Relaxed structures: NaFeO2

In NaFeO2, one Fe atom in 8 was replaced by Co or Ni. All runs used one cell of 32 atoms, in which the atoms and the lattice relaxed.

Co substituting for Fe in NaFeO2 (C2/m), 1 in 8, spin-polarized, relaxed in PBEsol (VASP):
{"group": "C2/m", "cell": {"a": 10.539, "b": 11.799, "c": 6.336, "beta": 123.47}, "sites": [["Co", "2c", 0, 0, 0.5], ["Fe", "2d", 0, 0.5, 0.5], ["Fe", "4h", 0, 0.2483, 0.5], ["Fe", "8j", 0.2483, 0.1251, 0.4961], ["Na", "2a", 0, 0, 0], ["Na", "2b", 0, 0.5, 0], ["Na", "4g", 0, 0.248, 0], ["Na", "8j", 0.2498, 0.1247, 0.9968], ["O", "4i", 0.2226, 0, 0.6895], ["O", "4i", 0.2337, 0.5, 0.7004], ["O", "8j", 0.0133, 0.1218, 0.3065], ["O", "8j", 0.0154, 0.3734, 0.299], ["O", "8j", 0.2377, 0.2525, 0.7026]]}
